Fe4CoNi11 (P4/mmm)

The starting structure is that of Ni3Fe (Pm-3m), with 1/12 of the Ni replaced by Co in one ordered arrangement.

How was it computed?
The geometry is from PBEsol (our DFT code, 420 eV cutoff) under symmetry constraints. Single-point runs followed with r2SCAN (VASP) and r2SCAN-L (VASP). Values from the machine-learned potential PET-OMat-S follow a separate relaxation.

Computing times, on virtual CPUs of a shared AMD EPYC server
Method | k-points | One run
PBEsol (our DFT code) | 9×9×2 | 92 s on 1 CPU
r2SCAN (VASP) | 9×9×2 | not given
r2SCAN-L (VASP) | 9×9×2 | not given
HSE06 (our DFT code) | 9×9×2 | 97 s on 16 CPUs
PET-OMat-S | n/a | under 1 s on 1 CPU
PBEsol+DMFT (w2dynamics) | 10×10×2 | not given
One run is the wall time to compute the 16-atom cell from scratch, at fixed geometry with those k-points, plus any analysis of its bands, orbitals and charges, which differs between methods. DMFT's k-points and times are for primitive cells, which can have fewer atoms, and one run covers its bands and all the iterations of its loop.

r2SCAN-L is an orbital-free form of r2SCAN, which takes the density's Laplacian in place of the kinetic energy density. The density of states is a broadened average over interpolated bands, and can be 20% or more from the value at the Fermi level itself. The spins were started parallel, and another order may lie lower.

Where are the atoms?
The crystal is tetragonal (P4/mmm). Its primitive cell in extended XYZ format, in Å:
16
Lattice="3.4756 0 0 0 3.4756 0 0 0 14.0418" pbc="T T T"
Fe 0 0 0
Fe 0 0 10.53
Fe 0 0 7.021
Fe 0 0 3.512
Co 1.738 1.738 7.021
Ni 0 1.738 12.291
Ni 1.738 0 12.291
Ni 1.738 1.738 0
Ni 0 1.738 8.785
Ni 1.738 0 8.785
Ni 1.738 1.738 10.551
Ni 0 1.738 5.257
Ni 1.738 0 5.257
Ni 0 1.738 1.751
Ni 1.738 0 1.751
Ni 1.738 1.738 3.491

What does the calculation predict?
Property | Method and value
Formation energy (eV/atom) | PBEsol gives −0.077, PET-OMat-S gives −0.081
Bulk modulus (GPa) | PBEsol gives 229, PET-OMat-S gives 162
Density of states within 0.4 eV of E_F (states/eV per atom) | PBEsol gives 0.84, r2SCAN gives 0.59, r2SCAN-L gives 0.73
Shear modulus (GPa) | PBEsol gives 115, PET-OMat-S gives 95

The hybrid HSE06 in our DFT code disagrees on the density of states within 0.4 eV of E_F, giving 0.20 states/eV per atom.

What is known of its stability?
At 0 K, PBEsol finds no imaginary vibration at the zone centre.